SrMg2CS (P3m1)

SrMg2CS was modelled from BaMg2CS (P3m1; itself made from BaMg2Sb2 by substitution) by replacing Ba by Sr.

Method
The geometry is from PBE+D3(BJ) (VASP, 520 eV cutoff) under symmetry constraints. Single-point runs followed with G0W0@PBE (VASP). Values from the machine-learned potential PET-MAD-S 1.6+D3(BJ) follow a separate relaxation.

Computing times, on virtual CPUs of a shared server
Method | k-points | One run
PBE+D3(BJ) (VASP) | 7×7×4 | not given
GLLB-SC (GPAW) | 7×7×4 | 35 s on 2 CPUs
HSE06@PBE (GPAW) | 4×4×2 | 33 s on 2 CPUs
G0W0@PBE (VASP) | 3×3×2 | not given
PET-MAD-S 1.6+D3(BJ) | n/a | under 1 s on 1 CPU
One run is the wall time to compute the 5-atom cell from scratch, at fixed geometry with those k-points, plus any analysis of its bands, orbitals and charges, which differs between methods.

The G0W0@PBE gap is rough, as its k-mesh is coarse. The formation energy's elemental references include diamond-cubic C and the S8 molecule.

Structure
data_SrMg2CS
_symmetry_space_group_name_H-M 'P3m1'
_symmetry_Int_Tables_number 156
_cell_length_a 3.936
_cell_length_b 3.936
_cell_length_c 7.014
_cell_angle_alpha 90
_cell_angle_beta 90
_cell_angle_gamma 120
loop_
_atom_site_label
_atom_site_fract_x
_atom_site_fract_y
_atom_site_fract_z
C1 0 0 0.2768
Mg1 0.3333 0.6667 0.3426
Mg2 0 0 0.5883
S1 0.3333 0.6667 0.7433
Sr1 0.6667 0.3333 0.049

Properties
Property | PBE+D3(BJ) | G0W0@PBE | PET-MAD-S 1.6+D3(BJ)
Band gap (eV) | 1.03 | 1.62 | n/a
Formation energy (eV/atom) | −0.608 | n/a | −0.735
Volume per atom (Å³) | 18.82 | n/a | 19.20
Bulk modulus (GPa) | 65 | n/a | 65
Harmonic-mean hole mass (m_e) | 0.44 | n/a | n/a
Shear modulus (GPa) | 46 | n/a | 45

In PBE+D3(BJ) the gap is nearly direct; the valence edge is mainly C p. GLLB-SC in the program GPAW disagrees on the band gap, giving 2.39 eV.

Stability
At 0 K, PBE+D3(BJ) finds no imaginary vibration at the zone centre.